Relaxed structures: In2Al5As5Sb2

Biaxial strain was applied to In2Al5As5Sb2 in the (0001) plane. Positive strain is tensile. Indices refer to the conventional cell of the ordered crystal (R3m). The atoms and the rest of the lattice relaxed, so that the only stress is the imposed one.

In2Al5As5Sb2 (R3m), -2% biaxial strain in the (0001) plane, relaxed in PBE (VASP):
{"group": "R3m", "cell": {"a": 4.162, "c": 73.486}, "sites": [["Al", "3a", 0, 0, 0.1439], ["Al", "3a", 0, 0, 0.2884], ["Al", "3a", 0, 0, 0.4328], ["Al", "3a", 0, 0, 0.855], ["Al", "3a", 0, 0, 0.9994], ["As", "3a", 0, 0, 0.033], ["As", "3a", 0, 0, 0.1777], ["As", "3a", 0, 0, 0.3222], ["As", "3a", 0, 0, 0.4666], ["As", "3a", 0, 0, 0.8886], ["In", "3a", 0, 0, 0.5691], ["In", "3a", 0, 0, 0.7135], ["Sb", "3a", 0, 0, 0.6077], ["Sb", "3a", 0, 0, 0.7522]]}

In2Al5As5Sb2 (R3m), -1% biaxial strain in the (0001) plane, relaxed in PBE (VASP):
{"group": "R3m", "cell": {"a": 4.204, "c": 73.098}, "sites": [["Al", "3a", 0, 0, 0.0007], ["Al", "3a", 0, 0, 0.1451], ["Al", "3a", 0, 0, 0.5673], ["Al", "3a", 0, 0, 0.7118], ["Al", "3a", 0, 0, 0.8562], ["As", "3a", 0, 0, 0.1113], ["As", "3a", 0, 0, 0.5333], ["As", "3a", 0, 0, 0.6777], ["As", "3a", 0, 0, 0.8222], ["As", "3a", 0, 0, 0.9669], ["In", "3a", 0, 0, 0.2866], ["In", "3a", 0, 0, 0.431], ["Sb", "3a", 0, 0, 0.2477], ["Sb", "3a", 0, 0, 0.3921]]}

In2Al5As5Sb2 (R3m), +1% biaxial strain in the (0001) plane, relaxed in PBE (VASP):
{"group": "R3m", "cell": {"a": 4.289, "c": 72.357}, "sites": [["Al", "3a", 0, 0, 0.1436], ["Al", "3a", 0, 0, 0.288], ["Al", "3a", 0, 0, 0.4324], ["Al", "3a", 0, 0, 0.8548], ["Al", "3a", 0, 0, 0.9992], ["As", "3a", 0, 0, 0.0333], ["As", "3a", 0, 0, 0.178], ["As", "3a", 0, 0, 0.3224], ["As", "3a", 0, 0, 0.4668], ["As", "3a", 0, 0, 0.889], ["In", "3a", 0, 0, 0.5687], ["In", "3a", 0, 0, 0.7131], ["Sb", "3a", 0, 0, 0.6081], ["Sb", "3a", 0, 0, 0.7525]]}

In2Al5As5Sb2 (R3m), +2% biaxial strain in the (0001) plane, relaxed in PBE (VASP):
{"group": "R3m", "cell": {"a": 4.332, "c": 72.006}, "sites": [["Al", "3a", 0, 0, 0.1436], ["Al", "3a", 0, 0, 0.2879], ["Al", "3a", 0, 0, 0.4322], ["Al", "3a", 0, 0, 0.8548], ["Al", "3a", 0, 0, 0.9991], ["As", "3a", 0, 0, 0.0335], ["As", "3a", 0, 0, 0.1781], ["As", "3a", 0, 0, 0.3225], ["As", "3a", 0, 0, 0.4668], ["As", "3a", 0, 0, 0.8891], ["In", "3a", 0, 0, 0.5686], ["In", "3a", 0, 0, 0.713], ["Sb", "3a", 0, 0, 0.6082], ["Sb", "3a", 0, 0, 0.7526]]}

In2Al5As5Sb2 (R3m), +2% biaxial strain in the (0001) plane, other dimensions held, relaxed in PBE (VASP):
{"group": "R3m", "cell": {"a": 4.332, "c": 72.72}, "sites": [["Al", "3a", 0, 0, 0.1436], ["Al", "3a", 0, 0, 0.288], ["Al", "3a", 0, 0, 0.4323], ["Al", "3a", 0, 0, 0.8549], ["Al", "3a", 0, 0, 0.9992], ["As", "3a", 0, 0, 0.0334], ["As", "3a", 0, 0, 0.178], ["As", "3a", 0, 0, 0.3224], ["As", "3a", 0, 0, 0.4667], ["As", "3a", 0, 0, 0.889], ["In", "3a", 0, 0, 0.5687], ["In", "3a", 0, 0, 0.713], ["Sb", "3a", 0, 0, 0.6082], ["Sb", "3a", 0, 0, 0.7525]]}
